Relaxed structures: Ni2PAsSe6

Biaxial strain was applied to Ni2PAsSe6 in the (001) plane. Positive strain is tensile. Indices refer to the conventional cell of the ordered crystal (Cm). The atoms and the rest of the lattice relaxed, so that the only stress is the imposed one.

Ni2PAsSe6 (Cm), unstable to distortion according to a learned potential, relaxed in LDA (CP2K):
{"group": "Cm", "cell": {"a": 6.126, "b": 10.598, "c": 6.366, "beta": 106.42}, "sites": [["As", "2a", 0.4215, 0.5, 0.7338], ["Ni", "4b", 0.0054, 0.3326, 0.0228], ["P", "2a", 0.0417, 0, 0.1285], ["Se", "2a", 0.2247, 0.5, 0.2455], ["Se", "2a", 0.3539, 0, 0.7784], ["Se", "4b", 0.2252, 0.2923, 0.7803], ["Se", "4b", 0.2485, 0.1732, 0.2538]]}

Ni2PAsSe6 (Cm), -1.2% biaxial strain in the (001) plane, relaxed in rev-vdW-DF2 (VASP):
{"group": "Cm", "cell": {"a": 6.157, "b": 10.654, "c": 6.515, "beta": 105.23}, "sites": [["As", "2a", 0.4263, 0.5, 0.735], ["Ni", "4b", 0.0046, 0.3325, 0.022], ["P", "2a", 0.0395, 0, 0.1269], ["Se", "2a", 0.2241, 0.5, 0.2473], ["Se", "2a", 0.3583, 0, 0.7776], ["Se", "4b", 0.2273, 0.2919, 0.7796], ["Se", "4b", 0.244, 0.172, 0.255]]}

Ni2PAsSe6 (Cm), -1.2% biaxial strain in the (001) plane, relaxed in LDA (CP2K):
{"group": "Cm", "cell": {"a": 6.052, "b": 10.474, "c": 6.405, "beta": 105.74}, "sites": [["As", "2a", 0.423, 0.5, 0.7324], ["Ni", "4b", 0.0055, 0.3326, 0.0234], ["P", "2a", 0.0401, 0, 0.1262], ["Se", "2a", 0.2232, 0.5, 0.2475], ["Se", "2a", 0.3572, 0, 0.7784], ["Se", "4b", 0.2254, 0.2914, 0.78], ["Se", "4b", 0.2473, 0.1736, 0.2543]]}

Ni2PAsSe6 (Cm), -2.4% biaxial strain in the (001) plane, relaxed in rev-vdW-DF2 (VASP):
{"group": "Cm", "cell": {"a": 6.082, "b": 10.525, "c": 6.55, "beta": 104.62}, "sites": [["As", "2a", 0.4274, 0.5, 0.7328], ["Ni", "4b", 0.0047, 0.3323, 0.0227], ["P", "2a", 0.0381, 0, 0.1252], ["Se", "2a", 0.2225, 0.5, 0.2493], ["Se", "2a", 0.3614, 0, 0.7777], ["Se", "4b", 0.2273, 0.291, 0.7789], ["Se", "4b", 0.2433, 0.1725, 0.2558]]}

Ni2PAsSe6 (Cm), -2.4% biaxial strain in the (001) plane, relaxed in LDA (CP2K):
{"group": "Cm", "cell": {"a": 5.978, "b": 10.346, "c": 6.445, "beta": 105.05}, "sites": [["As", "2a", 0.4245, 0.5, 0.7304], ["Ni", "4b", 0.0056, 0.3325, 0.0241], ["P", "2a", 0.0384, 0, 0.124], ["Se", "2a", 0.2216, 0.5, 0.2495], ["Se", "2a", 0.3606, 0, 0.7785], ["Se", "4b", 0.2258, 0.2906, 0.7797], ["Se", "4b", 0.2461, 0.1739, 0.255]]}

Ni2PAsSe6 (Cm), -3.6% biaxial strain in the (001) plane, relaxed in rev-vdW-DF2 (VASP):
{"group": "Cm", "cell": {"a": 6.008, "b": 10.396, "c": 6.57, "beta": 103.43}, "sites": [["As", "2a", 0.0691, 0, 0.2711], ["Ni", "4b", 0.4953, 0.1678, 0.9763], ["P", "2a", 0.4647, 0.5, 0.877], ["Se", "2a", 0.1329, 0.5, 0.2219], ["Se", "2a", 0.2816, 0, 0.7481], ["Se", "4b", 0.2603, 0.327, 0.7432], ["Se", "4b", 0.2703, 0.2097, 0.2215]]}

Ni2PAsSe6 (Cm), -3.6% biaxial strain in the (001) plane, relaxed in LDA (CP2K):
{"group": "Cm", "cell": {"a": 5.907, "b": 10.219, "c": 6.439, "beta": 102.71}, "sites": [["As", "2a", 0.0667, 0, 0.2744], ["Ni", "4b", 0.4949, 0.1674, 0.9747], ["P", "2a", 0.4674, 0.5, 0.8792], ["Se", "2a", 0.1287, 0.5, 0.2211], ["Se", "2a", 0.2868, 0, 0.7469], ["Se", "4b", 0.2635, 0.3259, 0.7446], ["Se", "4b", 0.2668, 0.2098, 0.2199]]}

Ni2PAsSe6 (Cm), -3.6% biaxial strain in the (001) plane, other dimensions held, relaxed in rev-vdW-DF2 (VASP):
{"group": "Cm", "cell": {"a": 6.007, "b": 10.396, "c": 6.462, "beta": 105.36}, "sites": [["As", "2a", 0.0767, 0, 0.2725], ["Ni", "4b", 0.4952, 0.1681, 0.9768], ["P", "2a", 0.4585, 0.5, 0.8721], ["Se", "2a", 0.1409, 0.5, 0.228], ["Se", "2a", 0.2762, 0, 0.7467], ["Se", "4b", 0.2501, 0.3264, 0.7366], ["Se", "4b", 0.2785, 0.2101, 0.2269]]}

Ni2PAsSe6 (Cm), -3.6% biaxial strain in the (001) plane, other dimensions held, relaxed in LDA (CP2K):
{"group": "Cm", "cell": {"a": 5.905, "b": 10.219, "c": 6.35, "beta": 105.97}, "sites": [["As", "2a", 0.4197, 0.5, 0.7251], ["Ni", "4b", 0.0058, 0.3319, 0.0244], ["P", "2a", 0.0424, 0, 0.1272], ["Se", "2a", 0.2236, 0.5, 0.2536], ["Se", "2a", 0.3574, 0, 0.7724], ["Se", "4b", 0.2189, 0.2894, 0.7728], ["Se", "4b", 0.2538, 0.175, 0.2636]]}
